Orthorhombic MgSiO2I2 from first principles

MgSiO2I2 was derived from MgGeO2I2 (Pmm2; itself made from FeOCl by substitution) by replacing Ge by Si.

PBE+D3(BJ): plane-wave DFT (VASP), gave the structure

Computing times, on virtual CPUs of a shared server
Method | k-points | One run
PBE+D3(BJ) (VASP) | 10×9×4 | 3.6 min on 1 CPU
One run is the wall time to compute the 6-atom cell from scratch, at fixed geometry with those k-points, plus any analysis of its bands, orbitals and charges, which differs between methods.

A machine-learned potential finds that this structure, once disturbed, distorts and gains at least 283 meV per atom. The density of states is a broadened average over interpolated bands, and can be 20% or more from the value at the Fermi level itself. The formation energy's elemental references include the I2 molecule.

Orthorhombic, Pmm2 (No. 25), with a = 3.459 Å, b = 3.616 Å, c = 9.118 Å
O 1a (0, 0, 0.948), 1d (1/2, 1/2, 0.014)
Mg 1c (1/2, 0, 0.102)
Si 1b (0, 1/2, 0.910)
I 1a (0, 0, 0.340), 1d (1/2, 1/2, 0.687)

Property | PBE+D3(BJ)
Formation energy (eV/atom) | −1.608
Volume per atom (Å³) | 19.01
Density of states at E_F (states/eV per atom) | 0.20

It has no band gap in PBE+D3(BJ), and the states at the Fermi level are mainly I p.